Computed properties of YGaPb (F-43m)

YGaPb was built from YAuPb (F-43m) by replacing Au by Ga.

VASP relaxed the cell in PBEsol, with PBE PAW potentials (Ga_d, Y_sv, Pb_d), a 450 eV cutoff, Gaussian smearing of 0.1 eV. A copy was also relaxed with the machine-learned potential PET-OMAD-S and LDA (GPAW).

Computing times, on virtual CPUs of a shared Intel Xeon server
Method | k-points | One run
PBEsol (VASP) | 10×10×10 | not given
LDA (GPAW) | 10×10×10 | 47 s on 2 CPUs
PET-OMAD-S | n/a | under 1 s on 1 CPU
One run is the wall time to compute the 3-atom cell from scratch, at fixed geometry with those k-points, plus any analysis of its bands, orbitals and charges, which differs between methods.

A machine-learned potential finds that this structure, once disturbed, distorts and gains at least 113 meV per atom. The Fermi velocity is from interpolated bands, which at times puts it 10 to 20% too low. The density of states is a broadened average over interpolated bands, and can be 20% or more from the value at the Fermi level itself.

The crystal is cubic (F-43m). Its primitive cell in POSCAR format:
YGaPb
1.0
0 3.412 3.412
3.412 0 3.412
3.412 3.412 0
Y Ga Pb
1 1 1
Direct
0.5 0.5 0.5
0.25 0.25 0.25
0 0 0

Formation energy (eV/atom): PBEsol gives −0.221, PET-OMAD-S gives −0.260, LDA gives −0.264
Volume per atom (Å³): PBEsol gives 26.48, PET-OMAD-S gives 26.85, LDA gives 25.44
Density of states at E_F (states/eV per atom): PBEsol gives 0.74, LDA gives 0.70
Highest phonon at Γ (cm⁻¹): PBEsol gives 160, PET-OMAD-S gives 154, LDA gives 166
Mean Fermi velocity (10⁵ m/s): PBEsol gives 5.3, LDA gives 5.3

It has no band gap in PBEsol.

At 0 K, PBEsol finds almost no stiffness against one strain.